Relaxed structures: VMoIrRh

In VMoIrRh, every Rh atom was replaced by Cu or Au. Each began in the structure of VMoIrRh, and the atoms and the lattice relaxed within its symmetry.

VMoIrRh (Pmmm), relaxed in PBEsol (our DFT code):
{"group": "Pmmm", "cell": {"a": 3.775, "b": 3.831, "c": 3.836}, "sites": [["Ir", "1d", 0.5, 0, 0.5], ["Mo", "1g", 0, 0.5, 0.5], ["Rh", "1f", 0.5, 0.5, 0], ["V", "1a", 0, 0, 0]]}

VMoIrRh (Pmmm), relaxed in WC (Quantum ESPRESSO):
{"group": "Pmmm", "cell": {"a": 3.786, "b": 3.84, "c": 3.842}, "sites": [["Ir", "1d", 0.5, 0, 0.5], ["Mo", "1g", 0, 0.5, 0.5], ["Rh", "1f", 0.5, 0.5, 0], ["V", "1a", 0, 0, 0]]}

VMoIrRh (Pmmm), relaxed in MS-PBEl (VASP):
{"group": "Pmmm", "cell": {"a": 3.789, "b": 3.838, "c": 3.857}, "sites": [["Ir", "1d", 0.5, 0, 0.5], ["Mo", "1g", 0, 0.5, 0.5], ["Rh", "1f", 0.5, 0.5, 0], ["V", "1a", 0, 0, 0]]}

VMoIrRh (Pmmm), relaxed in r2SCAN+SOC (our DFT code):
{"group": "Pmmm", "cell": {"a": 3.793, "b": 3.852, "c": 3.855}, "sites": [["Ir", "1d", 0.5, 0, 0.5], ["Mo", "1g", 0, 0.5, 0.5], ["Rh", "1f", 0.5, 0.5, 0], ["V", "1a", 0, 0, 0]]}

VMoIrRh (Pmmm), relaxed in HSE06 (our DFT code):
{"group": "Pmmm", "cell": {"a": 3.786, "b": 3.823, "c": 3.83}, "sites": [["Ir", "1d", 0.5, 0, 0.5], ["Mo", "1g", 0, 0.5, 0.5], ["Rh", "1f", 0.5, 0.5, 0], ["V", "1a", 0, 0, 0]]}

VMoIrRh (Pmmm), relaxed in HSEsol (our DFT code):
{"group": "Pmmm", "cell": {"a": 3.762, "b": 3.799, "c": 3.804}, "sites": [["Ir", "1d", 0.5, 0, 0.5], ["Mo", "1g", 0, 0.5, 0.5], ["Rh", "1f", 0.5, 0.5, 0], ["V", "1a", 0, 0, 0]]}

VMoIrRh (Pmmm), relaxed in LDA (SIESTA):
{"group": "Pmmm", "cell": {"a": 3.76, "b": 3.806, "c": 3.816}, "sites": [["Ir", "1d", 0.5, 0, 0.5], ["Mo", "1g", 0, 0.5, 0.5], ["Rh", "1f", 0.5, 0.5, 0], ["V", "1a", 0, 0, 0]]}

VMoIrCu (Pmmm), relaxed in PBEsol (our DFT code):
{"group": "Pmmm", "cell": {"a": 3.661, "b": 3.753, "c": 3.877}, "sites": [["Cu", "1g", 0, 0.5, 0.5], ["Ir", "1d", 0.5, 0, 0.5], ["Mo", "1f", 0.5, 0.5, 0], ["V", "1a", 0, 0, 0]]}

VMoIrCu (Pmmm), relaxed in WC (Quantum ESPRESSO):
{"group": "Pmmm", "cell": {"a": 3.663, "b": 3.76, "c": 3.888}, "sites": [["Cu", "1g", 0, 0.5, 0.5], ["Ir", "1d", 0.5, 0, 0.5], ["Mo", "1f", 0.5, 0.5, 0], ["V", "1a", 0, 0, 0]]}

VMoIrCu (Pmmm), relaxed in MS-PBEl (VASP):
{"group": "Pmmm", "cell": {"a": 3.656, "b": 3.783, "c": 3.89}, "sites": [["Cu", "1g", 0, 0.5, 0.5], ["Ir", "1d", 0.5, 0, 0.5], ["Mo", "1f", 0.5, 0.5, 0], ["V", "1a", 0, 0, 0]]}

VMoIrCu (Pmmm), relaxed in r2SCAN+SOC (our DFT code):
{"group": "Pmmm", "cell": {"a": 3.667, "b": 3.779, "c": 3.905}, "sites": [["Cu", "1g", 0, 0.5, 0.5], ["Ir", "1d", 0.5, 0, 0.5], ["Mo", "1f", 0.5, 0.5, 0], ["V", "1a", 0, 0, 0]]}

VMoIrCu (Pmmm), relaxed in HSE06 (our DFT code):
{"group": "Pmmm", "cell": {"a": 3.64, "b": 3.784, "c": 3.897}, "sites": [["Cu", "1g", 0, 0.5, 0.5], ["Ir", "1d", 0.5, 0, 0.5], ["Mo", "1f", 0.5, 0.5, 0], ["V", "1a", 0, 0, 0]]}

VMoIrCu (Pmmm), relaxed in HSEsol (our DFT code):
{"group": "Pmmm", "cell": {"a": 3.607, "b": 3.759, "c": 3.871}, "sites": [["Cu", "1g", 0, 0.5, 0.5], ["Ir", "1d", 0.5, 0, 0.5], ["Mo", "1f", 0.5, 0.5, 0], ["V", "1a", 0, 0, 0]]}

VMoIrCu (Pmmm), relaxed in LDA (SIESTA):
{"group": "Pmmm", "cell": {"a": 3.625, "b": 3.734, "c": 3.855}, "sites": [["Cu", "1g", 0, 0.5, 0.5], ["Ir", "1d", 0.5, 0, 0.5], ["Mo", "1f", 0.5, 0.5, 0], ["V", "1a", 0, 0, 0]]}

VMoIrAu (Pmmm), relaxed in PBEsol (our DFT code):
{"group": "Pmmm", "cell": {"a": 3.783, "b": 3.836, "c": 4.005}, "sites": [["Au", "1d", 0.5, 0, 0.5], ["Ir", "1g", 0, 0.5, 0.5], ["Mo", "1f", 0.5, 0.5, 0], ["V", "1a", 0, 0, 0]]}

VMoIrAu (Pmmm), relaxed in WC (Quantum ESPRESSO):
{"group": "Pmmm", "cell": {"a": 3.794, "b": 3.848, "c": 4.008}, "sites": [["Au", "1d", 0.5, 0, 0.5], ["Ir", "1g", 0, 0.5, 0.5], ["Mo", "1f", 0.5, 0.5, 0], ["V", "1a", 0, 0, 0]]}

VMoIrAu (Pmmm), relaxed in MS-PBEl (VASP):
{"group": "Pmmm", "cell": {"a": 3.798, "b": 3.824, "c": 4.025}, "sites": [["Au", "1d", 0.5, 0, 0.5], ["Ir", "1g", 0, 0.5, 0.5], ["Mo", "1f", 0.5, 0.5, 0], ["V", "1a", 0, 0, 0]]}

VMoIrAu (Pmmm), relaxed in r2SCAN+SOC (our DFT code):
{"group": "Pmmm", "cell": {"a": 3.802, "b": 3.847, "c": 4.035}, "sites": [["Au", "1d", 0.5, 0, 0.5], ["Ir", "1g", 0, 0.5, 0.5], ["Mo", "1f", 0.5, 0.5, 0], ["V", "1a", 0, 0, 0]]}

VMoIrAu (Pmmm), relaxed in HSE06 (our DFT code):
{"group": "Pmmm", "cell": {"a": 3.801, "b": 3.805, "c": 4.034}, "sites": [["Au", "1d", 0.5, 0, 0.5], ["Ir", "1g", 0, 0.5, 0.5], ["Mo", "1f", 0.5, 0.5, 0], ["V", "1a", 0, 0, 0]]}

VMoIrAu (Pmmm), relaxed in HSEsol (our DFT code):
{"group": "Pmmm", "cell": {"a": 3.774, "b": 3.781, "c": 4.005}, "sites": [["Au", "1d", 0.5, 0, 0.5], ["Ir", "1g", 0, 0.5, 0.5], ["Mo", "1f", 0.5, 0.5, 0], ["V", "1a", 0, 0, 0]]}

VMoIrAu (Pmmm), relaxed in LDA (SIESTA):
{"group": "Pmmm", "cell": {"a": 3.762, "b": 3.834, "c": 3.972}, "sites": [["Au", "1d", 0.5, 0, 0.5], ["Ir", "1g", 0, 0.5, 0.5], ["Mo", "1f", 0.5, 0.5, 0], ["V", "1a", 0, 0, 0]]}

VMoIrAu (Pmmm), held on the lattice of VMoIrRh, relaxed in r2SCAN (our DFT code):
{"group": "Pmmm", "cell": {"a": 3.79, "b": 3.851, "c": 3.86}, "sites": [["Au", "1f", 0.5, 0.5, 0], ["Ir", "1d", 0.5, 0, 0.5], ["Mo", "1g", 0, 0.5, 0.5], ["V", "1a", 0, 0, 0]]}

VMoIrAu (Pmmm), held on the lattice of VMoIrRh, relaxed in PBEsol (our DFT code):
{"group": "Pmmm", "cell": {"a": 3.775, "b": 3.831, "c": 3.836}, "sites": [["Au", "1f", 0.5, 0.5, 0], ["Ir", "1d", 0.5, 0, 0.5], ["Mo", "1g", 0, 0.5, 0.5], ["V", "1a", 0, 0, 0]]}

VMoIrAu (Pmmm), held on the lattice of VMoIrRh, relaxed in WC (Quantum ESPRESSO):
{"group": "Pmmm", "cell": {"a": 3.786, "b": 3.841, "c": 3.841}, "sites": [["Au", "1f", 0.5, 0.5, 0], ["Ir", "1d", 0.5, 0, 0.5], ["Mo", "1g", 0, 0.5, 0.5], ["V", "1a", 0, 0, 0]]}

VMoIrAu (Pmmm), held on the lattice of VMoIrRh, relaxed in MS-PBEl (VASP):
{"group": "Pmmm", "cell": {"a": 3.789, "b": 3.838, "c": 3.856}, "sites": [["Au", "1f", 0.5, 0.5, 0], ["Ir", "1d", 0.5, 0, 0.5], ["Mo", "1g", 0, 0.5, 0.5], ["V", "1a", 0, 0, 0]]}

VMoIrAu (Pmmm), held on the lattice of VMoIrRh, relaxed in r2SCAN+SOC (our DFT code):
{"group": "Pmmm", "cell": {"a": 3.793, "b": 3.852, "c": 3.855}, "sites": [["Au", "1f", 0.5, 0.5, 0], ["Ir", "1d", 0.5, 0, 0.5], ["Mo", "1g", 0, 0.5, 0.5], ["V", "1a", 0, 0, 0]]}

VMoIrAu (Pmmm), held on the lattice of VMoIrRh, relaxed in HSE06 (our DFT code):
{"group": "Pmmm", "cell": {"a": 3.786, "b": 3.824, "c": 3.829}, "sites": [["Au", "1f", 0.5, 0.5, 0], ["Ir", "1d", 0.5, 0, 0.5], ["Mo", "1g", 0, 0.5, 0.5], ["V", "1a", 0, 0, 0]]}

VMoIrAu (Pmmm), held on the lattice of VMoIrRh, relaxed in HSEsol (our DFT code):
{"group": "Pmmm", "cell": {"a": 3.761, "b": 3.8, "c": 3.804}, "sites": [["Au", "1f", 0.5, 0.5, 0], ["Ir", "1d", 0.5, 0, 0.5], ["Mo", "1g", 0, 0.5, 0.5], ["V", "1a", 0, 0, 0]]}

VMoIrAu (Pmmm), held on the lattice of VMoIrRh, relaxed in LDA (SIESTA):
{"group": "Pmmm", "cell": {"a": 3.76, "b": 3.806, "c": 3.816}, "sites": [["Au", "1f", 0.5, 0.5, 0], ["Ir", "1d", 0.5, 0, 0.5], ["Mo", "1g", 0, 0.5, 0.5], ["V", "1a", 0, 0, 0]]}
